Relaxed structures: In3Se2S

Sheets with different numbers of layers were taken from layered In3Se2S, stacked as in the bulk. Each sheet stands free in vacuum, and its atoms and in-plane lattice relaxed.

A sheet of In3Se2S (Cm), 1 layer, relaxed in PBE+D3(BJ) (VASP):
12
Lattice="10.5039 -0.0004 0 -0.7525 3.9045 0 0 0 18.4709" pbc="T T F"
Se 2.295 0.442 6.498
Se 8.973 1.729 6.506
S 5.265 3.039 6.717
In 0.016 0.003 7.803
In 3.029 2.609 7.844
In 6.733 1.298 7.865
In 0.041 0.008 10.599
In 2.984 2.6 10.639
In 6.757 1.302 10.663
S 2.254 0.434 11.771
Se 9.051 1.744 11.939
Se 5.231 3.033 11.983

A sheet of In3Se2S (Cm), 2 layers, relaxed in PBE+D3(BJ) (VASP):
24
Lattice="10.5153 -0.0005 0 -0.7534 3.909 0 0 0 26.7123" pbc="T T F"
Se 2.305 0.444 6.488
Se 8.986 1.732 6.506
S 5.272 3.043 6.713
In 0.027 0.005 7.794
In 3.034 2.612 7.837
In 6.741 1.299 7.857
In 0.055 0.011 10.586
In 2.984 2.602 10.633
In 6.756 1.302 10.654
S 2.263 0.436 11.767
Se 9.062 1.747 11.903
Se 5.232 3.035 11.967
Se 0.851 2.191 14.752
Se 7.541 3.48 14.787
S 4.574 0.882 14.958
In 2.34 0.451 16.086
In 9.097 1.753 16.07
In 5.282 3.045 16.108
In 2.293 0.442 18.882
In 9.111 1.756 18.863
In 5.31 3.051 18.905
S 0.816 2.184 20.02
Se 4.542 0.875 20.226
Se 7.604 3.493 20.187
